Crystal record: Be4ZnCd3Se8 (P1)

This crystal was modelled from BeZnSe2 (Pna21) by replacing 75% of the Zn by Cd in an ordered pattern.

Method
Our DFT code relaxed the cell in r2SCAN, with our DFT code's soft PAW datasets, plane waves to 500 eV, Gaussian smearing of 0.02 eV. That geometry also served for the hybrid HSE06 (our DFT code). A copy was also relaxed with PBEsol (our DFT code).

Computing times, on virtual CPUs of a shared Intel Xeon server
Method | k-points | One run
r2SCAN (our DFT code) | 4×3×4 | 2.6 min on 2 CPUs
PBEsol (our DFT code) | 4×3×4 | 3.2 min on 1 CPU
OFR2 (VASP) | 4×3×4 | not given
HSE06 (our DFT code) | 2×2×2 | 96 s on 1 CPU
One run is the wall time to compute the 16-atom cell from scratch, at fixed geometry with those k-points, plus any analysis of its bands, orbitals and charges, which differs between methods.

Structure
The crystal is triclinic (P1). Its primitive cell in extended XYZ format, in Å:
16
Lattice="6.7408 0.0029 -0.0031 0.0034 7.9391 0.001 -0.003 0.0009 6.4611" pbc="T T T"
Be 0.527 4.965 0.022
Be 6.258 3.008 3.232
Be 2.869 1.003 3.228
Be 3.846 6.91 0.014
Cd 0.598 0.965 6.457
Cd 6.128 6.92 3.234
Cd 3.948 3.043 6.444
Zn 2.766 4.956 3.244
Se 0.52 4.746 4.225
Se 6.375 3.194 0.997
Se 3.028 0.792 0.997
Se 3.675 7.059 4.215
Se 0.703 1.196 3.833
Se 6.005 6.72 0.6
Se 2.634 5.184 0.782
Se 4.053 2.881 3.814

Properties
Property | r2SCAN | HSE06 | PBEsol
Band gap (eV) | 2.55 | 3.00 | 1.99
Formation energy (eV/atom) | −0.833 | n/a | −0.675
Volume per atom (Å³) | 21.61 | n/a | 21.11
Mean static permittivity | 9.2 | n/a | 9.7
Harmonic-mean electron mass (m_e) | 0.194 | n/a | n/a

In r2SCAN the gap is direct; the valence edge is mainly Se p; the conduction edge is mainly Cd s and Se s.

Stability
At 0 K, r2SCAN finds no imaginary vibration at the zone centre. Its r2SCAN energy of mixing from BeZnSe2 and BeCdSe2 in the Pna21 structure is +6 meV/atom.